Relaxed structures: ScAl2

In ScAl2, one Al atom in 16 was replaced by Si, Ge or Cd. All runs used one cell of 24 atoms, in which the atoms and the lattice relaxed.

ScAl2 (Fd-3m), relaxed in r2SCAN (VASP):
{"group": "Fd-3m", "origin": 2, "cell": {"a": 7.556}, "sites": [["Al", "16c", 0, 0, 0], ["Sc", "8b", 0.125, 0.125, 0.625]]}

Si substituting for Al in ScAl2 (Fd-3m), 1 in 16, relaxed in r2SCAN (VASP):
{"group": "R-3m", "cell": {"a": 10.647, "c": 13.035}, "sites": [["Al", "9e", 0, 0.5, 0], ["Al", "18g", 0, 0.2508, 0.5], ["Al", "18h", 0.083, 0.166, 0.1665], ["Sc", "6c", 0, 0, 0.3751], ["Sc", "18h", 0.0016, 0.5008, 0.6247], ["Si", "3a", 0, 0, 0]]}

Si substituting for Al in ScAl2 (Fd-3m), 1 in 16, relaxed in PBEsol (VASP):
{"group": "R-3m", "cell": {"a": 10.61, "c": 12.989}, "sites": [["Al", "9e", 0, 0.5, 0], ["Al", "18g", 0, 0.2507, 0.5], ["Al", "18h", 0.083, 0.1661, 0.1664], ["Sc", "6c", 0, 0, 0.375], ["Sc", "18h", 0.0019, 0.501, 0.6248], ["Si", "3a", 0, 0, 0]]}

Ge substituting for Al in ScAl2 (Fd-3m), 1 in 16, relaxed in r2SCAN (VASP):
{"group": "R-3m", "cell": {"a": 10.658, "c": 13.095}, "sites": [["Al", "9e", 0, 0.5, 0], ["Al", "18g", 0, 0.2509, 0.5], ["Al", "18h", 0.0832, 0.1664, 0.169], ["Ge", "3a", 0, 0, 0], ["Sc", "6c", 0, 0, 0.3758], ["Sc", "18h", 0.0007, 0.5004, 0.6244]]}

Ge substituting for Al in ScAl2 (Fd-3m), 1 in 16, relaxed in PBEsol (VASP):
{"group": "R-3m", "cell": {"a": 10.621, "c": 13.048}, "sites": [["Al", "9e", 0, 0.5, 0], ["Al", "18g", 0, 0.2508, 0.5], ["Al", "18h", 0.0832, 0.1664, 0.1688], ["Ge", "3a", 0, 0, 0], ["Sc", "6c", 0, 0, 0.3757], ["Sc", "18h", 0.001, 0.5005, 0.6244]]}

Cd substituting for Al in ScAl2 (Fd-3m), 1 in 16, relaxed in r2SCAN (VASP):
{"group": "R-3m", "cell": {"a": 10.724, "c": 13.152}, "sites": [["Al", "9e", 0, 0.5, 0], ["Al", "18g", 0, 0.2498, 0.5], ["Al", "18h", 0.0835, 0.1671, 0.169], ["Cd", "3a", 0, 0, 0], ["Sc", "6c", 0, 0, 0.376], ["Sc", "18h", 0.0036, 0.5018, 0.3753]]}

Cd substituting for Al in ScAl2 (Fd-3m), 1 in 16, relaxed in PBEsol (VASP):
{"group": "R-3m", "cell": {"a": 10.683, "c": 13.098}, "sites": [["Al", "9e", 0, 0.5, 0], ["Al", "18g", 0, 0.2499, 0.5], ["Al", "18h", 0.0835, 0.167, 0.1687], ["Cd", "3a", 0, 0, 0], ["Sc", "6c", 0, 0, 0.3759], ["Sc", "18h", 0.0035, 0.5018, 0.3753]]}
